Relaxed structures: TiV2MoN4

In TiV2MoN4, one Mo atom in 4 was replaced by Sb, Ta or W. All runs used one cell of 32 atoms, in which the atoms and the lattice relaxed.

TiV2MoN4 (P3m1), relaxed in r2SCAN:
{"group": "P3m1", "cell": {"a": 2.808, "c": 10.782}, "sites": [["Mo", "1a", 0, 0, 0.2532], ["N", "1b", "1/3", "2/3", 0.6264], ["N", "1b", "1/3", "2/3", 0.8666], ["N", "1c", "2/3", "1/3", 0.1242], ["N", "1c", "2/3", "1/3", 0.3825], ["Ti", "1a", 0, 0, 0.9937], ["V", "1a", 0, 0, 0.5065], ["V", "1a", 0, 0, 0.7471]]}

TiV2MoN4 (P3m1), relaxed in PBEsol:
{"group": "P3m1", "cell": {"a": 2.785, "c": 10.755}, "sites": [["Mo", "1a", 0, 0, 0.7468], ["N", "1b", "1/3", "2/3", 0.1345], ["N", "1b", "1/3", "2/3", 0.3733], ["N", "1c", "2/3", "1/3", 0.6175], ["N", "1c", "2/3", "1/3", 0.8749], ["Ti", "1a", 0, 0, 0.0064], ["V", "1a", 0, 0, 0.253], ["V", "1a", 0, 0, 0.4936]]}

TiV2MoN4 (P3m1), relaxed in HSE06:
{"group": "P3m1", "cell": {"a": 2.783, "c": 10.738}, "sites": [["Mo", "1a", 0, 0, 0.2531], ["N", "1b", "1/3", "2/3", 0.6274], ["N", "1b", "1/3", "2/3", 0.8662], ["N", "1c", "2/3", "1/3", 0.1251], ["N", "1c", "2/3", "1/3", 0.3813], ["Ti", "1a", 0, 0, 0.9935], ["V", "1a", 0, 0, 0.5065], ["V", "1a", 0, 0, 0.747]]}

Sb substituting for Mo in TiV2MoN4 (P3m1), 1 in 4, relaxed in r2SCAN:
{"group": "P3m1", "cell": {"a": 5.665, "c": 10.829}, "sites": [["Mo", "3d", 0.5011, 0.0021, 0.7469], ["N", "1b", "1/3", "2/3", 0.6205], ["N", "1b", "1/3", "2/3", 0.8724], ["N", "1c", "2/3", "1/3", 0.1332], ["N", "1c", "2/3", "1/3", 0.3712], ["N", "3d", 0.1666, 0.3332, 0.3713], ["N", "3d", 0.1667, 0.3334, 0.1345], ["N", "3d", 0.3412, 0.1706, 0.6042], ["N", "3d", 0.3441, 0.1721, 0.8895], ["Sb", "1a", 0, 0, 0.7492], ["Ti", "1a", 0, 0, 0.0108], ["Ti", "3d", 0.0003, 0.5001, 0.0069], ["V", "1a", 0, 0, 0.2531], ["V", "1a", 0, 0, 0.4902], ["V", "3d", 0.0201, 0.5101, 0.4934], ["V", "3d", 0.5007, 0.0015, 0.253]]}

Sb substituting for Mo in TiV2MoN4 (P3m1), 1 in 4, relaxed in PBEsol:
{"group": "P3m1", "cell": {"a": 5.617, "c": 10.805}, "sites": [["Mo", "3d", 0.5007, 0.0014, 0.7468], ["N", "1b", "1/3", "2/3", 0.619], ["N", "1b", "1/3", "2/3", 0.8717], ["N", "1c", "2/3", "1/3", 0.1344], ["N", "1c", "2/3", "1/3", 0.3715], ["N", "3d", 0.1666, 0.3332, 0.3711], ["N", "3d", 0.1666, 0.3333, 0.1357], ["N", "3d", 0.3427, 0.1713, 0.6052], ["N", "3d", 0.3457, 0.1729, 0.888], ["Sb", "1a", 0, 0, 0.7502], ["Ti", "1a", 0, 0, 0.0104], ["Ti", "3d", 0.0008, 0.5004, 0.007], ["V", "1a", 0, 0, 0.2531], ["V", "1a", 0, 0, 0.4904], ["V", "3d", 0.0138, 0.5069, 0.493], ["V", "3d", 0.5004, 0.0008, 0.2529]]}

Sb substituting for Mo in TiV2MoN4 (P3m1), 1 in 4, relaxed in HSE06:
{"group": "P3m1", "cell": {"a": 5.62, "c": 10.758}, "sites": [["Mo", "3d", 0.501, 0.002, 0.7468], ["N", "1b", "1/3", "2/3", 0.6236], ["N", "1b", "1/3", "2/3", 0.8717], ["N", "1c", "2/3", "1/3", 0.1333], ["N", "1c", "2/3", "1/3", 0.3701], ["N", "3d", 0.1664, 0.3328, 0.371], ["N", "3d", 0.1668, 0.3336, 0.1346], ["N", "3d", 0.3392, 0.1696, 0.606], ["N", "3d", 0.3438, 0.1719, 0.8876], ["Sb", "1a", 0, 0, 0.7483], ["Ti", "1a", 0, 0, 0.0106], ["Ti", "3d", 0.5001, 0.0002, 0.0066], ["V", "1a", 0, 0, 0.2531], ["V", "1a", 0, 0, 0.4909], ["V", "3d", 0.0272, 0.5136, 0.4938], ["V", "3d", 0.501, 0.002, 0.253]]}

Ta substituting for Mo in TiV2MoN4 (P3m1), 1 in 4, relaxed in r2SCAN:
{"group": "P3m1", "cell": {"a": 5.637, "c": 10.784}, "sites": [["Mo", "3d", 0.0003, 0.5001, 0.747], ["N", "1b", "1/3", "2/3", 0.6182], ["N", "1b", "1/3", "2/3", 0.8751], ["N", "1c", "2/3", "1/3", 0.1333], ["N", "1c", "2/3", "1/3", 0.3743], ["N", "3d", 0.1667, 0.3334, 0.1332], ["N", "3d", 0.1668, 0.3336, 0.3732], ["N", "3d", 0.3327, 0.1663, 0.6174], ["N", "3d", 0.3334, 0.1667, 0.8762], ["Ta", "1a", 0, 0, 0.7469], ["Ti", "1a", 0, 0, 0.0077], ["Ti", "3d", 0.0004, 0.5002, 0.0065], ["V", "1a", 0, 0, 0.2529], ["V", "1a", 0, 0, 0.4925], ["V", "3d", 0.0116, 0.5058, 0.4932], ["V", "3d", 0.5006, 0.0013, 0.2529]]}

Ta substituting for Mo in TiV2MoN4 (P3m1), 1 in 4, relaxed in PBEsol:
{"group": "P3m1", "cell": {"a": 5.59, "c": 10.762}, "sites": [["Mo", "3d", 0.0004, 0.5002, 0.747], ["N", "1b", "1/3", "2/3", 0.6177], ["N", "1b", "1/3", "2/3", 0.8744], ["N", "1c", "2/3", "1/3", 0.1345], ["N", "1c", "2/3", "1/3", 0.3734], ["N", "3d", 0.1667, 0.3334, 0.1345], ["N", "3d", 0.1668, 0.3336, 0.3729], ["N", "3d", 0.3337, 0.1669, 0.6173], ["N", "3d", 0.3342, 0.1671, 0.8758], ["Ta", "1a", 0, 0, 0.7469], ["Ti", "1a", 0, 0, 0.0075], ["Ti", "3d", 0.0001, 0.5001, 0.0065], ["V", "1a", 0, 0, 0.2529], ["V", "1a", 0, 0, 0.4924], ["V", "3d", 0.0048, 0.5024, 0.4933], ["V", "3d", 0.5002, 0.0005, 0.2529]]}

Ta substituting for Mo in TiV2MoN4 (P3m1), 1 in 4, relaxed in HSE06:
{"group": "P3m1", "cell": {"a": 5.596, "c": 10.733}, "sites": [["Mo", "3d", 0, 0.5, 0.7469], ["N", "1b", "1/3", "2/3", 0.6211], ["N", "1b", "1/3", "2/3", 0.8742], ["N", "1c", "2/3", "1/3", 0.1335], ["N", "1c", "2/3", "1/3", 0.3727], ["N", "3d", 0.1667, 0.3333, 0.3722], ["N", "3d", 0.1667, 0.3334, 0.1336], ["N", "3d", 0.3325, 0.1662, 0.6178], ["N", "3d", 0.3342, 0.1671, 0.8758], ["Ta", "1a", 0, 0, 0.7471], ["Ti", "1a", 0, 0, 0.0079], ["Ti", "3d", 0.0013, 0.5006, 0.0067], ["V", "1a", 0, 0, 0.253], ["V", "1a", 0, 0, 0.4931], ["V", "3d", 0.0221, 0.511, 0.4931], ["V", "3d", 0.5011, 0.0023, 0.2531]]}

W substituting for Mo in TiV2MoN4 (P3m1), 1 in 4, relaxed in r2SCAN:
{"group": "P3m1", "cell": {"a": 5.617, "c": 10.79}, "sites": [["Mo", "3d", 0.0004, 0.5002, 0.7468], ["N", "1b", "1/3", "2/3", 0.6172], ["N", "1b", "1/3", "2/3", 0.8761], ["N", "1c", "2/3", "1/3", 0.1333], ["N", "1c", "2/3", "1/3", 0.3741], ["N", "3d", 0.1667, 0.3335, 0.1335], ["N", "3d", 0.1668, 0.3336, 0.3735], ["N", "3d", 0.331, 0.1655, 0.6185], ["N", "3d", 0.331, 0.1655, 0.8749], ["Ti", "1a", 0, 0, 0.0073], ["Ti", "3d", 0.0007, 0.5003, 0.0064], ["V", "1a", 0, 0, 0.253], ["V", "1a", 0, 0, 0.4927], ["V", "3d", 0.0052, 0.5026, 0.4933], ["V", "3d", 0.5003, 0.0006, 0.2529], ["W", "1a", 0, 0, 0.7469]]}

W substituting for Mo in TiV2MoN4 (P3m1), 1 in 4, relaxed in PBEsol:
{"group": "P3m1", "cell": {"a": 5.573, "c": 10.763}, "sites": [["Mo", "3d", 0.0005, 0.5002, 0.7468], ["N", "1b", "1/3", "2/3", 0.6171], ["N", "1b", "1/3", "2/3", 0.8753], ["N", "1c", "2/3", "1/3", 0.1344], ["N", "1c", "2/3", "1/3", 0.3734], ["N", "3d", 0.1667, 0.3335, 0.1345], ["N", "3d", 0.1668, 0.3336, 0.3731], ["N", "3d", 0.3315, 0.1658, 0.6182], ["N", "3d", 0.3315, 0.1658, 0.8744], ["Ti", "1a", 0, 0, 0.0072], ["Ti", "3d", 0.0004, 0.5002, 0.0064], ["V", "1a", 0, 0, 0.253], ["V", "1a", 0, 0, 0.4928], ["V", "3d", 0.0024, 0.5012, 0.4935], ["V", "3d", 0.5002, 0.0003, 0.2529], ["W", "1a", 0, 0, 0.7468]]}

W substituting for Mo in TiV2MoN4 (P3m1), 1 in 4, relaxed in HSE06:
{"group": "P3m1", "cell": {"a": 5.571, "c": 10.749}, "sites": [["Mo", "3d", 0.5, 0, 0.7467], ["N", "1b", "1/3", "2/3", 0.6189], ["N", "1b", "1/3", "2/3", 0.8751], ["N", "1c", "2/3", "1/3", 0.1337], ["N", "1c", "2/3", "1/3", 0.3731], ["N", "3d", 0.1667, 0.3334, 0.1341], ["N", "3d", 0.1668, 0.3336, 0.3725], ["N", "3d", 0.3312, 0.1656, 0.6194], ["N", "3d", 0.3315, 0.1657, 0.8739], ["Ti", "1a", 0, 0, 0.0079], ["Ti", "3d", 0.0014, 0.5007, 0.0066], ["V", "1a", 0, 0, 0.2532], ["V", "1a", 0, 0, 0.493], ["V", "3d", 0.0121, 0.506, 0.4931], ["V", "3d", 0.5006, 0.0013, 0.2531], ["W", "1a", 0, 0, 0.747]]}
